Relaxed structures from a DFT study of vanadium (V, which isn't a vacancy) on La's site in La2O3 (P-3m1)

They can include metastable forms and reference structures, such as a clean host or a free molecule. Learned potentials proposed many of the starting structures, and made any amorphous part.

A periodic cell (La23O36V, charge +2), relaxed in r2SCAN:
60
Lattice="7.8705 0 -6.1266 -3.9353 6.8161 -6.1266 3.9353 6.8161 6.1266" pbc="T T T"
O 5.917 5.839 -8.458
O 1.912 5.824 -8.317
O 3.936 9.085 -8.207
La 3.938 4.579 -7.645
La 1.872 7.949 -7.414
La 5.954 7.871 -7.41
O 5.69 3.733 -6.262
O 7.692 13.277 -6.264
O 2.048 3.443 -6.118
O 7.77 6.685 -6.089
O 3.999 6.81 -6.11
O -0.061 6.971 -6.089
O 1.934 10.167 -6.111
O 5.876 10.276 -6.109
La 3.951 2.357 -4.711
La -2.043 5.655 -4.71
La 5.895 5.614 -4.607
La 1.942 5.654 -4.555
La -0.047 9.127 -4.609
La 7.912 9.078 -4.555
La 5.964 12.515 -4.611
La 3.938 9.088 -4.545
O 6.39 1.453 -4.152
O -2.492 8.219 -4.156
O 7.899 3.956 -4.15
O -0.063 4.548 -4.022
O 5.906 7.943 -3.966
O 1.964 7.958 -3.964
O 3.943 11.364 -3.964
O 3.918 4.562 -3.925
O 7.87 11.336 -3.928
V 7.866 2.269 -3.82
O 4.065 2.185 -2.332
O 9.694 5.611 -2.338
O -0.001 2.272 -2.186
O 1.911 5.679 -2.156
O 6.066 5.655 -2.186
O -0.098 8.959 -2.191
O 7.906 9.041 -2.159
O 1.997 12.548 -2.157
O 3.939 9.091 -2.112
La 2.002 1.229 -1.528
La -0.093 4.528 -1.531
La 3.971 4.528 -1.519
La 1.955 7.929 -1.538
La 9.898 7.875 -1.532
La 5.936 7.952 -1.542
La -0.032 11.341 -1.524
La 3.923 11.387 -1.539
La 7.919 4.624 -1.285
O 2.361 3.433 -0.131
O 3.931 6.733 0.007
O 8.036 6.79 0.036
O 1.898 10.275 0.004
La 2.033 5.621 1.413
La 3.934 9.09 1.474
La 5.894 5.722 1.575
O 1.998 7.892 2.102
O 5.936 8.011 2.106
O 3.962 4.549 2.197

A periodic cell (La23O36V, atomic moments summing to 1.9 μB), relaxed in r2SCAN:
60
Lattice="7.8705 0 -6.1266 -3.9353 6.8161 -6.1266 3.9353 6.8161 6.1266" pbc="T T T"
O 5.937 5.758 -8.379
O 1.914 5.763 -8.307
O 3.936 9.085 -8.101
La 3.946 4.551 -7.637
La 1.929 7.969 -7.553
La 5.907 7.912 -7.55
O 5.699 3.599 -6.261
O 3.97 6.744 -6.109
O 7.838 6.683 -6.078
O -0.097 6.909 -6.082
O 5.946 10.284 -6.112
La 4.003 2.281 -4.644
La 5.926 5.6 -4.616
La -2.006 5.733 -4.646
La 1.962 5.667 -4.599
La -0.08 9.111 -4.618
La 3.937 9.084 -4.622
La 7.886 9.089 -4.6
La 5.964 12.554 -4.618
O 6.21 1.325 -3.988
V 7.871 2.27 -3.965
O 7.884 4.18 -3.989
O -0.033 4.544 -3.999
O 5.899 7.934 -4
O 1.957 7.968 -4.002
O -2.286 8.123 -3.993
O 3.953 11.358 -4.003
O 3.928 4.535 -3.937
O 7.886 11.357 -3.939
O 3.984 2.206 -2.252
O -0.002 2.272 -2.175
O 1.929 5.699 -2.2
O 6.005 5.683 -2.176
O 9.761 5.671 -2.25
O -0.046 8.999 -2.178
O 7.878 9.048 -2.201
O 3.938 9.084 -2.194
O 2.005 12.524 -2.203
La 1.97 1.176 -1.504
La -0.031 4.527 -1.502
La 3.937 4.534 -1.51
La 1.971 7.943 -1.542
La 9.869 7.931 -1.499
La 5.914 7.959 -1.541
La -0.006 11.364 -1.511
La 3.926 11.36 -1.545
La 7.907 4.565 -1.424
O 2.233 3.496 -0.139
O -0.057 13.364 -0.135
O 5.829 3.411 0.012
O 3.942 6.798 -0.038
O 1.95 10.231 -0.04
O 5.921 10.237 -0.04
O 8.004 6.852 0.05
La 1.943 5.616 1.484
La 5.896 5.691 1.526
La 3.935 9.089 1.485
O 1.984 7.921 2.128
O 5.919 7.983 2.125
O 3.933 4.554 2.189

A periodic cell (La23O36V, charge -2, atomic moments summing to 3.2 μB), relaxed in r2SCAN:
60
Lattice="7.8705 0 -6.1266 -3.9353 6.8161 -6.1266 3.9353 6.8161 6.1266" pbc="T T T"
O 1.92 5.716 -8.342
O 5.944 5.698 -8.323
O 3.918 9.089 -7.851
La 3.937 4.544 -7.651
La 1.919 7.931 -7.616
La 5.959 7.926 -7.627
O 5.634 3.521 -6.282
O 3.898 6.654 -6.102
O 7.848 6.707 -6.102
O -0.054 6.811 -6.136
O 6.053 10.278 -6.105
La 3.932 9.109 -4.732
La 4.046 2.262 -4.588
La 5.869 5.612 -4.628
La -1.979 5.697 -4.626
La 1.949 5.675 -4.622
La -0.092 9.145 -4.601
La 7.879 9.076 -4.638
La 6.012 12.594 -4.624
O 5.873 7.948 -4.064
O 1.966 7.979 -4.059
O 3.98 11.375 -4.076
O -0.011 4.513 -3.953
O -2.036 7.927 -4.019
O 6.082 1.288 -3.927
O 7.727 4.368 -3.935
O 3.891 4.52 -3.916
O 7.905 11.331 -3.949
V 8.109 2.28 -3.796
O 3.937 9.101 -2.299
O 3.937 2.234 -2.161
O 1.931 5.713 -2.208
O 5.927 5.725 -2.175
O 9.758 5.721 -2.188
O 0.044 9.013 -2.175
O 7.855 9.046 -2.242
O 2.007 12.5 -2.219
O 0.003 2.262 -2.146
La 2.02 7.951 -1.551
La 5.885 7.986 -1.566
La 3.934 11.344 -1.57
La 1.945 1.126 -1.47
La -0.003 4.521 -1.473
La 3.919 4.55 -1.487
La 7.866 4.592 -1.477
La 9.844 7.979 -1.489
La -0.041 11.36 -1.538
O -0.001 13.365 -0.156
O 2.134 3.547 -0.13
O 3.988 6.905 -0.095
O 2.024 10.164 -0.054
O 5.832 10.227 -0.086
O 5.785 3.521 0.034
O 7.968 6.901 0.026
La 5.912 5.702 1.499
La 3.937 9.066 1.508
La 1.851 5.547 1.555
O 1.98 7.911 2.144
O 3.944 4.619 2.166
O 5.928 7.983 2.17

A periodic cell (La23O36V, charge -4, atomic moments summing to 3.2 μB), relaxed in r2SCAN:
60
Lattice="7.8705 0 -6.1266 -3.9353 6.8161 -6.1266 3.9353 6.8161 6.1266" pbc="T T T"
O 1.854 5.656 -8.29
O 6.069 5.772 -8.313
La 3.997 4.635 -7.685
La 2.022 7.957 -7.73
La 5.827 7.984 -7.686
O 3.92 9.158 -7.09
O 5.697 3.588 -6.309
O 3.975 6.51 -6.064
O -0.138 6.868 -6.07
O 6.248 10.324 -6.042
La 5.928 5.511 -4.662
La 1.943 5.677 -4.695
La 3.995 9.067 -4.712
La -0.024 9.178 -4.677
La 3.944 2.28 -4.63
La -2.046 5.912 -4.559
La 7.906 9.057 -4.638
La 6.071 12.513 -4.596
O 5.9 1.176 -4.195
O 5.928 7.902 -4.068
O 1.99 7.989 -4.112
O -2.09 8.269 -4.054
O 3.97 11.342 -4.068
O -0.047 4.532 -3.997
O 3.863 4.514 -3.976
V 7.723 2.085 -3.908
O 7.969 4.272 -3.942
O 8.005 11.277 -3.948
O 1.929 5.729 -2.298
O 5.943 5.728 -2.274
O 3.92 2.192 -2.221
O 0.012 9.012 -2.232
O 3.946 9.066 -2.234
O 7.873 9.05 -2.198
O 2.029 12.509 -2.208
O -0.01 2.261 -2.131
O 9.774 5.705 -2.13
La 3.936 4.54 -1.565
La 1.981 7.945 -1.585
La 5.918 7.953 -1.561
La 1.96 1.143 -1.471
La 0.044 4.525 -1.493
La 7.826 4.577 -1.507
La 0.008 11.343 -1.488
La 3.907 11.314 -1.55
La 9.84 7.975 -1.429
O 2.207 3.612 -0.202
O 3.969 6.857 -0.072
O 7.769 6.861 -0.066
O 1.993 10.062 -0.123
O 0.055 13.354 -0.148
O 5.806 10.205 -0.03
O 5.604 3.686 0.053
O 0.116 6.656 0.067
La 1.913 5.599 1.55
La 5.894 5.69 1.494
La 3.912 9.098 1.507
O 3.914 4.604 2.246
O 2.007 7.913 2.217
O 5.866 7.984 2.178

A periodic cell (La23O36V, charge -3, atomic moments summing to 1.3 μB), relaxed in r2SCAN:
60
Lattice="7.8705 0 -6.1266 -3.9353 6.8161 -6.1266 3.9353 6.8161 6.1266" pbc="T T T"
O 1.878 5.737 -8.337
O 6.024 5.775 -8.345
La 2.09 8.04 -7.741
La 5.824 7.97 -7.672
La 3.963 4.603 -7.645
O 3.995 9.165 -6.941
O 5.702 3.627 -6.285
O 3.997 6.501 -6.04
O -0.207 6.841 -6.016
O 6.285 10.384 -6.02
La 5.896 5.569 -4.662
La 1.949 5.67 -4.665
La -0.061 9.155 -4.686
La 3.986 2.27 -4.638
La -2.003 5.799 -4.604
La 3.964 9.066 -4.641
La 7.898 9.091 -4.617
La 6.018 12.486 -4.646
O 6.124 1.251 -4.341
V 7.79 2.238 -4.126
O 1.96 7.98 -4.066
O -2.257 8.229 -4.054
O 7.958 4.179 -4.044
O -0.036 4.509 -3.988
O 3.865 4.499 -3.966
O 5.918 7.934 -4.017
O 3.968 11.343 -4.042
O 7.949 11.334 -3.89
O 3.949 2.143 -2.254
O 1.918 5.722 -2.261
O 5.96 5.74 -2.253
O 9.745 5.685 -2.181
O -0.036 8.992 -2.249
O 7.888 9.043 -2.172
O 2.031 12.51 -2.237
O -0.016 2.248 -2.132
O 3.926 9.084 -2.145
La 3.948 4.513 -1.57
La 1.949 7.94 -1.566
La 3.934 11.363 -1.556
La 1.961 1.137 -1.491
La 0.016 4.512 -1.481
La 7.811 4.52 -1.537
La 5.924 7.956 -1.534
La 0.007 11.342 -1.506
La 9.846 7.945 -1.434
O 2.232 3.564 -0.2
O 1.945 10.146 -0.065
O 5.864 10.253 -0.059
O 0.07 13.314 -0.136
O 3.938 6.822 -0.037
O 7.82 6.859 -0.008
O 5.588 3.619 0.061
O 0.071 6.662 0.075
La 1.943 5.624 1.512
La 5.887 5.681 1.48
La 3.917 9.082 1.497
O 5.88 7.989 2.139
O 3.904 4.578 2.225
O 2.004 7.92 2.193

A periodic cell (La23O36V, charge -3, atomic moments summing to 2.6 μB), relaxed in r2SCAN:
60
Lattice="7.8705 0 -6.1266 -3.9353 6.8161 -6.1266 3.9353 6.8161 6.1266" pbc="T T T"
O 1.919 5.689 -8.367
O 5.946 5.708 -8.331
La 3.936 4.549 -7.667
La 5.952 7.987 -7.666
O 3.852 9.056 -7.742
La 1.889 7.892 -7.593
O 5.604 3.512 -6.288
O -0.049 6.72 -6.183
O 3.847 6.589 -6.088
O 7.865 6.675 -6.08
O 6.05 10.29 -6.111
La 3.907 9.114 -4.766
La 7.891 9.064 -4.665
La 4.065 2.257 -4.566
La 5.852 5.625 -4.646
La -1.973 5.666 -4.641
La 1.956 5.668 -4.617
La -0.133 9.194 -4.575
La 6.021 12.599 -4.643
O -2.052 7.894 -4.116
O 1.954 7.973 -4.08
O 5.864 7.957 -4.108
O 3.98 11.374 -4.104
O 7.912 11.321 -3.967
O 6.104 1.285 -3.883
O 7.655 4.337 -3.948
O -0.001 4.506 -3.932
O 3.899 4.511 -3.893
V 8.193 2.33 -3.698
O 3.944 9.098 -2.332
O 7.853 9.053 -2.275
O 1.948 5.715 -2.203
O 5.936 5.739 -2.187
O 9.724 5.806 -2.168
O 2.001 12.495 -2.225
O 3.922 2.23 -2.123
O 0.015 2.271 -2.121
O 0.111 8.987 -2.149
La 5.891 7.992 -1.587
La 3.922 11.337 -1.581
La -0.107 11.355 -1.578
La 1.934 1.098 -1.452
La 0.007 4.542 -1.475
La 3.939 4.547 -1.47
La 7.899 4.557 -1.498
La 2.052 7.946 -1.544
La 9.839 8.013 -1.485
O -0.016 13.343 -0.159
O 2.131 3.588 -0.103
O 4.047 6.945 -0.128
O 5.826 10.224 -0.089
O 2.078 10.146 -0.037
O 5.759 3.55 0.056
O 7.987 6.958 0.068
La 5.927 5.716 1.484
La 3.947 9.063 1.517
La 1.817 5.502 1.584
O 3.962 4.68 2.14
O 1.991 7.928 2.138
O 5.94 7.991 2.199

A periodic cell (La23O36V, charge -3, atomic moments summing to 3.7 μB), relaxed in r2SCAN:
60
Lattice="7.8705 0 -6.1266 -3.9353 6.8161 -6.1266 3.9353 6.8161 6.1266" pbc="T T T"
O 1.899 5.705 -8.367
O 5.985 5.707 -8.319
La 3.943 4.554 -7.672
La 1.968 7.927 -7.659
La 5.909 7.95 -7.678
O 3.919 9.086 -7.197
O 5.603 3.51 -6.295
O 3.884 6.479 -6.063
O 7.882 6.691 -6.096
O -0.04 6.8 -6.143
O 6.187 10.378 -6.06
La 5.855 5.59 -4.66
La 3.944 9.118 -4.739
La 7.878 9.079 -4.663
La 4.003 2.269 -4.607
La -1.983 5.734 -4.609
La 1.957 5.673 -4.639
La -0.051 9.176 -4.634
La 6.042 12.583 -4.641
O 5.871 7.937 -4.098
O -1.998 7.991 -4.056
O 1.977 7.992 -4.079
O 3.977 11.379 -4.089
O 6.048 1.332 -3.988
O 7.735 4.301 -3.977
O -0.018 4.505 -3.962
V 8.027 2.174 -3.911
O 3.888 4.5 -3.902
O 7.94 11.322 -3.945
O 7.853 9.031 -2.265
O 3.94 9.101 -2.254
O 3.944 2.213 -2.164
O 1.924 5.728 -2.229
O 5.946 5.721 -2.223
O 9.73 5.72 -2.187
O 0.043 9.021 -2.2
O 2.022 12.512 -2.221
O -0.003 2.259 -2.144
La 2.01 7.957 -1.561
La 5.894 7.97 -1.58
La 3.933 11.35 -1.568
La 1.95 1.128 -1.46
La 0.018 4.52 -1.478
La 7.86 4.543 -1.51
La 3.927 4.555 -1.5
La 9.831 7.983 -1.488
La -0.032 11.368 -1.532
O 0.021 13.351 -0.164
O 2.167 3.602 -0.149
O 4.006 6.902 -0.11
O 2.018 10.149 -0.065
O 5.837 10.229 -0.078
O 7.919 6.921 0.007
O 5.66 3.625 0.062
La 1.841 5.544 1.549
La 5.901 5.706 1.492
La 3.927 9.069 1.502
O 1.989 7.904 2.144
O 3.92 4.637 2.192
O 5.903 7.991 2.183

A periodic cell (La23O36V, charge -1, atomic moments summing to 2.6 μB), relaxed in r2SCAN:
60
Lattice="7.8705 0 -6.1266 -3.9353 6.8161 -6.1266 3.9353 6.8161 6.1266" pbc="T T T"
O 1.921 5.739 -8.317
O 5.937 5.713 -8.331
O 3.937 9.083 -8.038
La 3.936 4.534 -7.639
La 5.926 7.91 -7.591
La 1.938 7.959 -7.592
O 5.671 3.541 -6.268
O 3.931 6.723 -6.101
O 7.844 6.716 -6.098
O -0.081 6.857 -6.102
O 5.982 10.269 -6.134
La 3.928 9.097 -4.666
La 4.045 2.263 -4.607
La 5.901 5.618 -4.616
La -1.986 5.715 -4.624
La 1.959 5.67 -4.607
La -0.107 9.107 -4.607
La 7.878 9.084 -4.62
La 5.978 12.585 -4.618
V 7.992 2.336 -3.951
O 7.809 4.346 -3.981
O -0.016 4.525 -3.968
O 5.883 7.945 -4.02
O -2.162 7.987 -3.989
O 1.95 7.973 -4.023
O 3.965 11.368 -4.029
O 6.159 1.292 -3.948
O 3.915 4.529 -3.923
O 7.888 11.349 -3.943
O 3.958 2.222 -2.203
O 0.002 2.26 -2.16
O 1.929 5.705 -2.194
O 5.968 5.705 -2.162
O 9.771 5.682 -2.225
O -0.019 9.014 -2.181
O 7.867 9.043 -2.223
O 3.927 9.094 -2.241
O 2.006 12.509 -2.212
La 3.936 11.357 -1.554
La 1.958 1.148 -1.485
La -0.018 4.512 -1.48
La 3.929 4.541 -1.495
La 7.889 4.571 -1.458
La 1.983 7.95 -1.54
La 5.894 7.976 -1.544
La 9.857 7.95 -1.494
La -0.014 11.367 -1.516
O 2.17 3.502 -0.135
O 3.97 6.854 -0.063
O 5.873 10.234 -0.073
O -0.029 13.369 -0.146
O 5.838 3.462 0.007
O 7.998 6.875 0.043
O 1.978 10.2 -0.043
La 1.9 5.59 1.516
La 5.902 5.691 1.512
La 3.941 9.075 1.501
O 1.981 7.917 2.134
O 5.929 7.978 2.147
O 3.938 4.569 2.171

A periodic cell (La23O36V, charge +1, atomic moments summing to 0.9 μB), relaxed in r2SCAN:
60
Lattice="7.8705 0 -6.1266 -3.9353 6.8161 -6.1266 3.9353 6.8161 6.1266" pbc="T T T"
O 5.92 5.777 -8.419
O 1.908 5.788 -8.312
O 3.917 9.085 -8.16
La 3.94 4.56 -7.645
La 5.91 7.899 -7.515
La 1.904 7.956 -7.468
O 5.686 3.675 -6.252
O 7.739 13.307 -6.258
O 2.038 3.437 -6.128
O 7.797 6.665 -6.08
O 3.984 6.801 -6.12
O -0.075 6.959 -6.094
O 1.932 10.187 -6.129
O 5.874 10.278 -6.118
La 3.962 2.334 -4.694
La -2.046 5.712 -4.675
La 5.921 5.614 -4.631
La 1.955 5.669 -4.581
La -0.092 9.106 -4.603
La 3.93 9.086 -4.587
La 7.893 9.08 -4.593
La 5.954 12.517 -4.624
O 6.325 1.376 -4.047
O 7.931 4.063 -4.039
O -0.052 4.558 -4.014
O 5.899 7.942 -3.972
O 1.952 7.964 -3.967
O -2.367 8.171 -4.009
O 3.942 11.358 -3.965
V 7.837 2.275 -3.881
O 3.928 4.559 -3.937
O 7.87 11.34 -3.941
O 4.03 2.196 -2.313
O 9.744 5.65 -2.296
O 0 2.276 -2.19
O 1.918 5.69 -2.18
O 6.041 5.672 -2.197
O -0.062 8.983 -2.161
O 7.892 9.038 -2.187
O 1.998 12.545 -2.185
O 3.942 9.088 -2.143
La 1.999 1.213 -1.518
La -0.07 4.535 -1.515
La 3.962 4.53 -1.513
La 1.964 7.942 -1.532
La 5.923 7.945 -1.54
La 9.885 7.896 -1.519
La -0.011 11.351 -1.509
La 3.918 11.377 -1.535
La 7.914 4.583 -1.371
O 2.325 3.453 -0.147
O 3.942 6.744 -0.011
O 8.041 6.82 0.047
O 1.918 10.268 -0.013
La 1.998 5.612 1.443
La 5.898 5.7 1.536
La 3.934 9.1 1.471
O 1.993 7.907 2.106
O 5.926 7.998 2.113
O 3.953 4.545 2.192

A periodic cell (La23O36V, charge -1, atomic moments summing to 2.6 μB), relaxed in r2SCAN:
60
Lattice="7.8705 0 -6.1266 -3.9353 6.8161 -6.1266 3.9353 6.8161 6.1266" pbc="T T T"
O 1.934 5.729 -8.327
O 5.95 5.742 -8.34
La 3.958 4.537 -7.622
La 5.915 7.946 -7.621
La 1.955 7.962 -7.624
O 3.939 9.097 -7.459
O 5.736 3.521 -6.233
O 3.961 6.56 -6.056
O 7.861 6.7 -6.087
O -0.092 6.892 -6.084
O 6.121 10.385 -6.059
La 3.939 9.096 -4.717
La 4.021 2.263 -4.607
La 5.899 5.6 -4.621
La 1.983 5.675 -4.625
La -1.983 5.765 -4.61
La -0.067 9.145 -4.625
La 7.879 9.113 -4.627
La 5.986 12.541 -4.628
V 7.881 2.284 -4.533
O 3.96 11.353 -4.05
O 6.185 1.303 -3.957
O 7.878 4.234 -3.953
O -0.02 4.551 -3.992
O 5.884 7.949 -4.047
O 1.974 7.985 -4.043
O -2.236 8.119 -3.954
O 3.921 4.505 -3.91
O 7.925 11.377 -3.915
O 3.962 2.218 -2.21
O 0.002 2.279 -2.192
O 1.932 5.721 -2.21
O 5.963 5.702 -2.192
O 9.774 5.702 -2.213
O -0.006 9.043 -2.193
O 7.866 9.045 -2.215
O 3.94 9.097 -2.212
O 2.023 12.526 -2.216
La 1.99 7.963 -1.556
La 5.897 7.972 -1.558
La 3.936 11.355 -1.562
La 1.954 1.158 -1.498
La -0.001 4.531 -1.5
La 3.92 4.545 -1.491
La 7.889 4.567 -1.491
La 9.861 7.97 -1.501
La 0.007 11.394 -1.495
O 2.139 3.515 -0.102
O 3.945 6.834 -0.051
O 1.979 10.23 -0.056
O 5.899 10.231 -0.059
O 0.008 13.439 -0.107
O 7.985 6.879 0.044
O 5.669 3.528 0.073
La 1.916 5.628 1.517
La 5.888 5.687 1.5
La 3.937 9.095 1.489
O 1.981 7.937 2.134
O 5.92 7.986 2.135
O 3.907 4.59 2.215

A periodic cell (La23O36V, charge -1, atomic moments summing to 2.6 μB), relaxed in r2SCAN:
60
Lattice="7.8705 0 -6.1266 -3.9353 6.8161 -6.1266 3.9353 6.8161 6.1266" pbc="T T T"
O 3.987 9.078 -8.471
O 5.924 5.703 -8.38
O 1.98 5.679 -8.336
La 2.025 7.96 -7.783
La 3.964 4.521 -7.681
La 5.917 7.948 -7.695
O 5.703 3.579 -6.28
O 3.997 6.848 -6.195
O 5.892 10.12 -6.218
O 2.065 10.154 -6.193
O 0.008 6.733 -6.1
La 5.906 5.618 -4.658
La -1.973 5.657 -4.663
La 3.969 9.042 -4.663
La 0.055 9.056 -4.686
La 5.956 12.515 -4.657
La 3.96 2.271 -4.629
La 1.928 5.64 -4.639
La 7.894 9.029 -4.631
V 8.487 2.602 -4.354
O 7.901 4.471 -4.057
O -1.99 7.98 -4.105
O 5.811 1.083 -4.033
O -0.01 4.495 -3.957
O 2.002 7.899 -3.984
O 5.925 7.895 -3.968
O 3.988 11.329 -4.012
O 7.886 11.304 -3.994
O 3.917 4.542 -3.944
O 0.031 9.025 -2.264
O -0.007 2.234 -2.167
O 5.92 5.616 -2.202
O 9.836 5.65 -2.231
O 7.884 9.029 -2.194
O 3.956 9.054 -2.209
O 2.021 12.47 -2.228
O 3.914 2.255 -2.125
O 1.943 5.633 -2.149
La 0.024 11.328 -1.573
La 3.969 11.334 -1.553
La 1.916 1.094 -1.458
La -0.039 4.486 -1.464
La 3.93 4.529 -1.526
La 7.901 4.492 -1.548
La 1.983 7.921 -1.543
La 5.927 7.906 -1.537
La 9.862 7.916 -1.467
O 0.017 13.338 -0.193
O 7.856 6.768 -0.067
O 0.006 6.815 -0.008
O 3.954 6.791 -0.045
O 1.983 10.168 -0.042
O 5.875 10.219 -0.025
O 1.92 3.367 0.053
La 2.007 5.665 1.481
La 5.973 5.678 1.483
La 3.947 9.065 1.492
O 3.996 4.525 2.081
O 1.993 7.927 2.168
O 5.915 7.939 2.158

A periodic cell (La23O36V, charge -2, atomic moments summing to 3.2 μB), relaxed in r2SCAN:
60
Lattice="7.8705 0 -6.1266 -3.9353 6.8161 -6.1266 3.9353 6.8161 6.1266" pbc="T T T"
O 3.938 9.081 -8.433
O 1.949 5.67 -8.34
O 5.894 5.676 -8.309
La 1.985 7.95 -7.767
La 3.915 4.518 -7.666
La 5.895 7.958 -7.724
O 5.615 3.527 -6.276
O 3.894 6.835 -6.17
O 5.891 10.142 -6.191
O 2.02 10.19 -6.174
O -0.005 6.68 -6.126
La -0.007 9.094 -4.652
La 3.915 9.06 -4.674
La 5.936 12.512 -4.656
La 3.913 2.27 -4.589
La -1.993 5.637 -4.632
La 5.828 5.64 -4.643
La 1.88 5.658 -4.612
La 7.846 9.029 -4.633
V 8.708 2.757 -4.205
O 7.775 4.608 -4.053
O -1.945 7.857 -4.085
O 5.726 1.055 -3.997
O 1.96 7.911 -3.978
O 5.867 7.912 -3.981
O 3.961 11.343 -4.02
O 7.853 11.3 -3.974
O -0.032 4.491 -3.89
O 3.856 4.538 -3.921
O 5.841 5.646 -2.179
O 9.782 5.714 -2.172
O 0.028 9.043 -2.229
O 7.823 9.035 -2.198
O 3.917 9.072 -2.23
O 1.999 12.484 -2.206
O -0.028 2.248 -2.094
O 3.874 2.26 -2.083
O 1.906 5.643 -2.124
La 7.837 4.511 -1.59
La -0.034 11.351 -1.576
La 3.883 4.531 -1.486
La 1.957 7.933 -1.522
La 5.87 7.924 -1.535
La 3.94 11.342 -1.547
La 1.887 1.083 -1.403
La -0.065 4.5 -1.401
La 9.805 7.968 -1.427
O 0.012 13.323 -0.164
O 7.787 6.826 -0.05
O -0.009 6.862 -0.018
O 3.925 6.852 -0.031
O 1.986 10.149 -0.014
O 5.817 10.214 -0.011
O 1.974 3.436 0.078
La 1.958 5.67 1.526
La 5.953 5.704 1.495
La 3.911 9.071 1.542
O 4.002 4.582 2.103
O 1.957 7.959 2.218
O 5.872 7.953 2.217

A periodic cell (La23O36V, charge -4, atomic moments summing to 3.1 μB), relaxed in r2SCAN:
60
Lattice="7.8705 0 -6.1266 -3.9353 6.8161 -6.1266 3.9353 6.8161 6.1266" pbc="T T T"
O 1.918 5.61 -8.408
O 5.905 5.749 -8.368
La 5.899 8.075 -7.884
La 3.909 4.527 -7.7
La 1.836 7.825 -7.653
O 3.821 8.981 -7.4
O 5.501 3.51 -6.278
O 0.062 6.646 -6.203
O 6.107 10.263 -6.167
O 3.795 6.438 -6.06
La 3.92 9.09 -4.844
V 8.704 2.829 -4.651
La -1.971 5.643 -4.689
La 5.777 5.631 -4.696
La 7.866 9.056 -4.711
La 5.975 12.537 -4.698
La 3.963 2.247 -4.56
La 1.936 5.639 -4.636
La 0.008 9.236 -4.645
O -2.012 7.904 -4.28
O 5.845 7.939 -4.126
O 1.996 7.957 -4.09
O 3.969 11.331 -4.12
O 7.685 4.491 -4.037
O 7.904 11.33 -4.003
O 5.853 1.106 -3.88
O -0.037 4.508 -3.931
O 3.882 4.484 -3.857
O 0.117 9.024 -2.251
O 7.825 9.038 -2.293
O 3.946 9.073 -2.3
O -0.022 2.299 -2.196
O 1.925 5.689 -2.185
O 5.883 5.707 -2.24
O 9.701 5.835 -2.168
O 2.015 12.511 -2.197
O 3.873 2.234 -2.057
La 7.877 4.484 -1.663
La 2.02 7.933 -1.568
La 5.898 7.952 -1.603
La 3.909 11.319 -1.598
La -0.108 11.372 -1.616
La 3.925 4.549 -1.47
La 1.845 1.129 -1.36
La -0.03 4.551 -1.449
La 9.838 8.051 -1.431
O -0.06 13.299 -0.182
O 3.984 6.913 -0.097
O 2.038 10.146 -0.051
O 2.129 3.544 -0.01
O 0.083 6.803 -0.012
O 7.83 6.962 0.02
O 5.819 10.197 -0.045
O 5.688 3.603 0.072
La 1.912 5.687 1.549
La 5.953 5.742 1.471
La 3.938 9.085 1.505
O 3.995 4.737 2.131
O 1.985 7.987 2.176
O 5.883 7.995 2.233

A periodic cell (La23O36V, charge -1, atomic moments summing to 2.6 μB), relaxed in r2SCAN:
60
Lattice="7.8705 0 -6.1266 -3.9353 6.8161 -6.1266 3.9353 6.8161 6.1266" pbc="T T T"
O 5.895 5.712 -8.351
O 3.954 9.103 -8.421
O 1.94 5.689 -8.312
La 1.995 7.976 -7.759
La 3.928 4.536 -7.667
La 5.866 7.955 -7.673
O 5.672 3.582 -6.27
O 3.943 6.854 -6.176
O 5.872 10.144 -6.192
O 2.03 10.171 -6.168
O -0.048 6.745 -6.072
O 7.851 6.809 -6.106
La 0.009 9.06 -4.661
La 3.932 2.279 -4.601
La 1.889 5.645 -4.609
La 5.877 5.628 -4.634
La -2.011 5.679 -4.641
La 7.853 9.048 -4.612
La 3.931 9.054 -4.642
La 5.929 12.534 -4.632
V 8.495 2.645 -4.331
O -2.031 7.993 -4.056
O 5.785 1.101 -4.008
O 7.863 4.49 -4.02
O 1.962 7.907 -3.965
O 5.887 7.905 -3.958
O 3.957 11.342 -4.001
O 7.853 11.318 -3.97
O -0.047 4.507 -3.933
O 3.886 4.557 -3.927
O -0.038 2.24 -2.153
O 5.879 5.636 -2.179
O 9.804 5.672 -2.202
O -0.005 9.035 -2.233
O 7.847 9.044 -2.175
O 3.918 9.067 -2.192
O 1.989 12.478 -2.214
O 3.879 2.275 -2.099
O 1.915 5.639 -2.126
La -0.008 11.342 -1.551
La 3.905 4.543 -1.502
La 7.859 4.511 -1.531
La 1.952 7.931 -1.523
La 5.89 7.926 -1.53
La 3.935 11.341 -1.543
La 1.889 1.105 -1.445
La -0.073 4.488 -1.444
La 9.83 7.945 -1.44
O 0.005 13.349 -0.167
O 3.92 6.82 -0.024
O 7.818 6.8 -0.041
O 1.947 10.176 -0.021
O 5.843 10.233 -0.006
O 1.851 3.358 0.109
La 1.969 5.68 1.504
La 5.933 5.686 1.503
La 3.913 9.077 1.52
O 3.958 4.532 2.098
O 1.955 7.941 2.191
O 5.882 7.95 2.177
